Relaxed structures: WMoSeTe3

One point defect at a time was put into WMoSeTe3: Se vacancy; W-on-Se antisite. The perfect cell has 24 atoms. Its lattice was held, and the atoms relaxed.

A neutral W-on-Se antisite in WMoSeTe3 (P3m1), 24-atom cell, spin-polarized, relaxed in rev-vdW-DF2 (VASP):
{"group": "P3m1", "cell": {"a": 6.955, "c": 13.819}, "sites": [["Mo", "1c", "2/3", "1/3", 0.2336], ["Mo", "3d", 0.1572, 0.3145, 0.2303], ["Se", "3d", 0.0007, 0.5003, 0.1188], ["Te", "1a", 0, 0, 0.3768], ["Te", "1c", "2/3", "1/3", 0.6253], ["Te", "1c", "2/3", "1/3", 0.8948], ["Te", "3d", 0.1651, 0.3302, 0.8933], ["Te", "3d", 0.1676, 0.3352, 0.626], ["Te", "3d", 0.5009, 0.0017, 0.3697], ["W", "1a", 0, 0, 0.1164], ["W", "1a", 0, 0, 0.7581], ["W", "3d", 0.5013, 0.0027, 0.7603]]}
